Relaxed structures: VSiC2

In VSiC2, the spins of the V atoms were started parallel, alternating in sign from one plane of V to the next, or absent. Indices refer to the conventional cell of the ordered crystal (P3m1). The atoms, the lattice and the sizes of the moments relaxed in each state.

VSiC2 (P3m1), spins ferromagnetic, relaxed in PBE (VASP):
{"group": "P3m1", "cell": {"a": 3.122, "c": 5.276}, "sites": [["C", "1b", "1/3", "2/3", 0.6386], ["C", "1c", "2/3", "1/3", 0.1115], ["Si", "1b", "1/3", "2/3", 0.0034], ["V", "1c", "2/3", "1/3", 0.4965]]}

VSiC2 (P3m1), spins ferromagnetic, relaxed in r2SCAN (GPAW):
{"group": "P3m1", "cell": {"a": 3.126, "c": 5.24}, "sites": [["C", "1b", "1/3", "2/3", 0.6387], ["C", "1c", "2/3", "1/3", 0.1106], ["Si", "1b", "1/3", "2/3", 0.0021], ["V", "1c", "2/3", "1/3", 0.4986]]}

VSiC2 (P3m1), spins alternating (0001) planes, relaxed in PBE (VASP):
{"group": "P3m1", "cell": {"a": 3.119, "c": 5.276}, "sites": [["C", "1b", "1/3", "2/3", 0.638], ["C", "1c", "2/3", "1/3", 0.1118], ["Si", "1b", "1/3", "2/3", 0.0039], ["V", "1c", "2/3", "1/3", 0.4964]]}

VSiC2 (started in P3m1), spins alternating (10-10) planes, relaxed in PBE (VASP):
{"group": "Cm", "cell": {"a": 5.403, "b": 3.118, "c": 5.277, "beta": 90.02}, "sites": [["C", "2a", 0.1666, 0.5, 0.8882], ["C", "2a", 0.3334, 0, 0.362], ["Si", "2a", 0.3334, 0, 0.9961], ["V", "2a", 0.1666, 0.5, 0.5038]]}

VSiC2 (started in P3m1), spins alternating (10-11) planes, relaxed in PBE (VASP):
{"group": "Cm", "cell": {"a": 5.403, "b": 3.118, "c": 5.277, "beta": 90.02}, "sites": [["C", "2a", 0.1666, 0.5, 0.638], ["C", "2a", 0.3333, 0, 0.1118], ["Si", "2a", 0.1666, 0.5, 0.0039], ["V", "2a", 0.3334, 0, 0.4963]]}

VSiC2 (P3m1), no spin, relaxed in PBE (VASP):
{"group": "P3m1", "cell": {"a": 3.119, "c": 5.278}, "sites": [["C", "1b", "1/3", "2/3", 0.638], ["C", "1c", "2/3", "1/3", 0.1118], ["Si", "1b", "1/3", "2/3", 0.0039], ["V", "1c", "2/3", "1/3", 0.4962]]}

VSiC2 (P3m1), no spin, relaxed in r2SCAN (GPAW):
{"group": "P3m1", "cell": {"a": 3.113, "c": 5.247}, "sites": [["C", "1b", "1/3", "2/3", 0.6373], ["C", "1c", "2/3", "1/3", 0.1118], ["Si", "1b", "1/3", "2/3", 0.0034], ["V", "1c", "2/3", "1/3", 0.4975]]}
